Relaxed structures: Y2Rh3Si

One point defect at a time was put into Y2Rh3Si: Rh-on-Si antisite; Si-on-Rh antisite; Y-on-Rh antisite. The perfect cell has 24 atoms. Its lattice was held, and the atoms relaxed.

Y2Rh3Si (R-3m), relaxed in r2SCAN+rVV10:
{"group": "R-3m", "cell": {"a": 5.533, "c": 11.567}, "sites": [["Rh", "9d", 0, 0.5, 0.5], ["Si", "3a", 0, 0, 0], ["Y", "6c", 0, 0, 0.3707]]}

A neutral Rh-on-Si antisite in Y2Rh3Si (R-3m), 24-atom cell, relaxed in r2SCAN:
{"group": "R-3m", "cell": {"a": 11.105, "c": 11.597}, "sites": [["Rh", "3a", 0, 0, 0], ["Rh", "18g", 0, 0.2509, 0.5], ["Rh", "18h", 0.0827, 0.1655, 0.1793], ["Si", "9e", 0, 0.5, 0], ["Y", "6c", 0, 0, 0.3753], ["Y", "18h", 0.0055, 0.5027, 0.6313]]}

A neutral Rh-on-Si antisite in Y2Rh3Si (R-3m), 24-atom cell, relaxed in PBEsol:
{"group": "R-3m", "cell": {"a": 11.0, "c": 11.563}, "sites": [["Rh", "3a", 0, 0, 0], ["Rh", "18g", 0, 0.2508, 0.5], ["Rh", "18h", 0.0826, 0.1653, 0.1788], ["Si", "9e", 0, 0.5, 0], ["Y", "6c", 0, 0, 0.3761], ["Y", "18h", 0.0057, 0.5029, 0.6302]]}

A neutral Rh-on-Si antisite in Y2Rh3Si (R-3m), 24-atom cell, relaxed in r2SCAN+rVV10:
{"group": "R-3m", "cell": {"a": 11.066, "c": 11.567}, "sites": [["Rh", "3a", 0, 0, 0], ["Rh", "18g", 0, 0.2509, 0.5], ["Rh", "18h", 0.0827, 0.1654, 0.1791], ["Si", "9e", 0, 0.5, 0], ["Y", "6c", 0, 0, 0.3756], ["Y", "18h", 0.0056, 0.5028, 0.6309]]}

A neutral Si-on-Rh antisite in Y2Rh3Si (R-3m), 24-atom cell, relaxed in r2SCAN:
{"group": "C2/m", "cell": {"a": 10.044, "b": 11.105, "c": 7.487, "beta": 98.59}, "sites": [["Rh", "2a", 0, 0, 0], ["Rh", "4f", 0.25, 0.25, 0.5], ["Rh", "8j", 0.1151, 0.3754, 0.7631], ["Rh", "8j", 0.1233, 0.1257, 0.7478], ["Si", "2b", 0, 0.5, 0], ["Si", "4h", 0, 0.2524, 0.5], ["Si", "4i", 0.2427, 0, 0.9959], ["Y", "4i", 0.1164, 0, 0.3675], ["Y", "4i", 0.1276, 0.5, 0.3837], ["Y", "8j", 0.1319, 0.2486, 0.1313]]}

A neutral Si-on-Rh antisite in Y2Rh3Si (R-3m), 24-atom cell, relaxed in PBEsol:
{"group": "C2/m", "cell": {"a": 9.988, "b": 11.0, "c": 7.429, "beta": 98.23}, "sites": [["Rh", "2a", 0, 0, 0], ["Rh", "4f", 0.25, 0.25, 0.5], ["Rh", "8j", 0.1159, 0.3753, 0.7622], ["Rh", "8j", 0.1232, 0.1256, 0.7478], ["Si", "2b", 0, 0.5, 0], ["Si", "4h", 0, 0.2523, 0.5], ["Si", "4i", 0.2428, 0, 0.9963], ["Y", "4i", 0.1182, 0, 0.3691], ["Y", "4i", 0.1278, 0.5, 0.3833], ["Y", "8j", 0.1309, 0.2483, 0.1301]]}

A neutral Si-on-Rh antisite in Y2Rh3Si (R-3m), 24-atom cell, relaxed in r2SCAN+rVV10:
{"group": "C2/m", "cell": {"a": 10.014, "b": 11.066, "c": 7.462, "beta": 98.53}, "sites": [["Rh", "2a", 0, 0, 0], ["Rh", "4f", 0.25, 0.25, 0.5], ["Rh", "8j", 0.1153, 0.3754, 0.7628], ["Rh", "8j", 0.1232, 0.1257, 0.7479], ["Si", "2b", 0, 0.5, 0], ["Si", "4h", 0, 0.2523, 0.5], ["Si", "4i", 0.243, 0, 0.996], ["Y", "4i", 0.1169, 0, 0.3679], ["Y", "4i", 0.1279, 0.5, 0.384], ["Y", "8j", 0.1316, 0.2485, 0.1309]]}

A neutral Y-on-Rh antisite in Y2Rh3Si (R-3m), 24-atom cell, relaxed in r2SCAN:
{"group": "C2/m", "cell": {"a": 10.044, "b": 11.105, "c": 7.487, "beta": 98.59}, "sites": [["Rh", "2a", 0, 0, 0], ["Rh", "4f", 0.25, 0.25, 0.5], ["Rh", "8j", 0.1189, 0.372, 0.7514], ["Rh", "8j", 0.1283, 0.1242, 0.7486], ["Si", "4h", 0, 0.2472, 0.5], ["Si", "4i", 0.232, 0, 0.0117], ["Y", "2b", 0, 0.5, 0], ["Y", "4i", 0.1137, 0, 0.3718], ["Y", "4i", 0.1287, 0.5, 0.399], ["Y", "8j", 0.1317, 0.2386, 0.1377]]}

A neutral Y-on-Rh antisite in Y2Rh3Si (R-3m), 24-atom cell, relaxed in PBEsol:
{"group": "C2/m", "cell": {"a": 9.988, "b": 11.0, "c": 7.429, "beta": 98.23}, "sites": [["Rh", "2a", 0, 0, 0], ["Rh", "4f", 0.25, 0.25, 0.5], ["Rh", "8j", 0.1203, 0.3723, 0.751], ["Rh", "8j", 0.1278, 0.1244, 0.7488], ["Si", "4h", 0, 0.2475, 0.5], ["Si", "4i", 0.2328, 0, 0.0112], ["Y", "2b", 0, 0.5, 0], ["Y", "4i", 0.1156, 0, 0.3729], ["Y", "4i", 0.1288, 0.5, 0.3973], ["Y", "8j", 0.1306, 0.2389, 0.1364]]}

A neutral Y-on-Rh antisite in Y2Rh3Si (R-3m), 24-atom cell, relaxed in r2SCAN+rVV10:
{"group": "C2/m", "cell": {"a": 10.014, "b": 11.066, "c": 7.462, "beta": 98.53}, "sites": [["Rh", "2a", 0, 0, 0], ["Rh", "4f", 0.25, 0.25, 0.5], ["Rh", "8j", 0.1193, 0.372, 0.7514], ["Rh", "8j", 0.1283, 0.1243, 0.7487], ["Si", "4h", 0, 0.2472, 0.5], ["Si", "4i", 0.2323, 0, 0.0114], ["Y", "2b", 0, 0.5, 0], ["Y", "4i", 0.1145, 0, 0.3723], ["Y", "4i", 0.1286, 0.5, 0.3984], ["Y", "8j", 0.1312, 0.2387, 0.1373]]}
